V4Mo3Mn (P4/mmm)

This crystal was modelled from V4Mo3Co (P4/mmm) by replacing Co by Ru, then replacing Ru by Mn.

The geometry is from r2SCAN (VASP, 500 eV cutoff) under symmetry constraints. Values from PBEsol (GPAW) and the machine-learned potential SevenNet-0 follow a separate relaxation.

Computing times, on virtual CPUs of a shared Intel Xeon server
Method | k-points | One run
r2SCAN (VASP) | 13×13×3 | not given
PBEsol (GPAW) | 13×13×3 | 2.8 min on 6 CPUs
LAK (VASP) | 13×13×3 | not given
SevenNet-0 | n/a | under 1 s on 1 CPU
One run is the wall time to compute the 8-atom cell from scratch, at fixed geometry with those k-points, plus any analysis of its bands, orbitals and charges, which differs between methods.

The properties listed below are for a state with no moment on Mn. The formation energy's elemental references include antiferromagnetic fcc Mn. Optical values are for the mean permittivity over polarisations, from direct transitions, broadened by 0.1 eV or more, and lack excitons, local fields and phonons. They have a k-mesh of their own (20×20×4), which can leave them a few per cent off. Free electrons have Gaussian fillings of 0.2 eV here, and an assumed damping of 0.1 eV. In tests on known metals, the reflectance of orange or red light was typically 5 points off, but up to 30 in coloured ones such as copper and gold. In tests on known crystals, the index and extinction at 193 nm were typically 0.1 off, and at times 0.6. The density of states is a broadened average over interpolated bands, and can be 20% or more from the value at the Fermi level itself.

Formation energy (eV/atom): r2SCAN gives −0.098, PBEsol gives −0.140, SevenNet-0 gives −0.186
Volume per atom (Å³): r2SCAN gives 13.72, PBEsol gives 13.47, SevenNet-0 gives 13.84
Reflectance at 589 nm (%): r2SCAN gives 60.1, PBEsol gives 58.9
Refractive index at 589 nm: r2SCAN gives 3.81, PBEsol gives 3.51
Extinction coefficient at 193 nm: r2SCAN gives 2.83, PBEsol gives 2.46
Density of states at E_F (states/eV per atom): r2SCAN gives 0.57, PBEsol gives 0.60

It has no band gap in r2SCAN, and the states at the Fermi level are mainly V d and Mo d.

At 0 K, SevenNet-0 finds almost no stiffness against one strain.

data_V4Mo3Mn
_symmetry_space_group_name_H-M 'P4/mmm'
_symmetry_Int_Tables_number 123
_cell_length_a 3.012
_cell_length_b 3.012
_cell_length_c 12.103
_cell_angle_alpha 90
_cell_angle_beta 90
_cell_angle_gamma 90
loop_
_atom_site_label
_atom_site_fract_x
_atom_site_fract_y
_atom_site_fract_z
V1 0 0 0.1288
V2 0 0 0.3843
Mn1 0.5 0.5 0.5
Mo1 0.5 0.5 0
Mo2 0.5 0.5 0.2559